Relaxed structures: InCuGa2O4

Films of InCuGa2O4 with (11-20) faces were cut to different thicknesses. Each has the bulk's composition, and bare surfaces. The in-plane lattice was held at the bulk's, and all atoms relaxed.

The (11-20) surface of InCuGa2O4 (P-6m2), 4.5 Å film, relaxed in PBEsol (VASP):
24
Lattice="12.2505 0 0 0 5.172 0 0 0 15.9861" pbc="T T F"
O 3.843 4.035 6.403
O 8.407 4.035 6.403
O 1.846 1.025 6.472
O 10.405 1.025 6.472
In 6.125 4.409 6.508
Cu 0 1.112 6.62
Ga 2.848 2.543 6.629
Ga 9.402 2.543 6.629
O 3.896 1.559 7.993
O 8.355 1.559 7.993
In 6.125 1.795 7.993
Cu 0 3.495 7.993
O 1.809 3.534 7.993
O 10.442 3.534 7.993
Ga 2.817 5.153 7.993
Ga 9.434 5.153 7.993
Cu 0 1.112 9.366
Ga 2.848 2.543 9.357
Ga 9.402 2.543 9.357
O 1.846 1.025 9.514
O 10.405 1.025 9.514
In 6.125 4.409 9.478
O 3.843 4.035 9.583
O 8.407 4.035 9.583

The (11-20) surface of InCuGa2O4 (P-6m2), 6.0 Å film, relaxed in PBEsol (VASP):
32
Lattice="12.2505 0 0 0 5.172 0 0 0 17.4791" pbc="T T F"
O 1.847 1.094 6.427
O 10.404 1.094 6.427
O 3.827 4.085 6.38
O 8.423 4.085 6.38
Cu 0 1.171 6.602
In 6.125 4.081 6.704
Ga 2.848 2.591 6.794
Ga 9.402 2.591 6.794
In 6.125 1.499 7.637
Ga 2.855 0.007 7.725
Ga 9.395 0.007 7.725
O 3.91 1.594 8.045
O 8.34 1.594 8.045
Cu 0 3.558 8.136
O 1.826 3.577 8.064
O 10.424 3.577 8.064
Cu 0 0.972 9.343
O 1.826 0.991 9.415
O 10.424 0.991 9.415
O 3.91 4.18 9.434
O 8.34 4.18 9.434
Ga 2.855 2.593 9.755
Ga 9.395 2.593 9.755
In 6.125 4.085 9.842
Ga 2.848 0.005 10.685
Ga 9.402 0.005 10.685
In 6.125 1.495 10.775
Cu 0 3.757 10.877
O 3.827 1.499 11.099
O 8.423 1.499 11.099
O 1.847 3.68 11.052
O 10.404 3.68 11.052

The (11-20) surface of InCuGa2O4 (P-6m2), 7.5 Å film, relaxed in PBEsol (VASP):
40
Lattice="12.2505 0 0 0 5.172 0 0 0 18.9722" pbc="T T F"
O 3.816 4.104 6.397
O 8.434 4.104 6.397
O 1.842 1.056 6.463
O 10.408 1.056 6.463
In 6.125 4.178 6.529
Cu 0 1.145 6.623
Ga 2.834 2.587 6.676
Ga 9.416 2.587 6.676
Ga 2.833 0.006 7.895
Ga 9.417 0.006 7.895
In 6.125 1.596 7.901
O 3.883 1.654 8.008
O 8.368 1.654 8.008
O 1.819 3.517 8.022
O 10.432 3.517 8.022
Cu 0 3.473 8.122
Cu 0 0.92 9.486
O 1.851 0.893 9.486
O 10.4 0.893 9.486
Ga 2.875 2.58 9.486
Ga 9.375 2.58 9.486
In 6.125 4.192 9.486
O 3.844 4.279 9.486
O 8.407 4.279 9.486
Cu 0 3.473 10.85
O 3.883 1.654 10.964
O 8.368 1.654 10.964
O 1.819 3.517 10.95
O 10.432 3.517 10.95
Ga 2.833 0.006 11.077
Ga 9.417 0.006 11.077
In 6.125 1.596 11.071
Cu 0 1.145 12.35
Ga 2.834 2.587 12.296
Ga 9.416 2.587 12.296
In 6.125 4.178 12.443
O 1.842 1.056 12.51
O 10.408 1.056 12.51
O 3.816 4.104 12.576
O 8.434 4.104 12.576
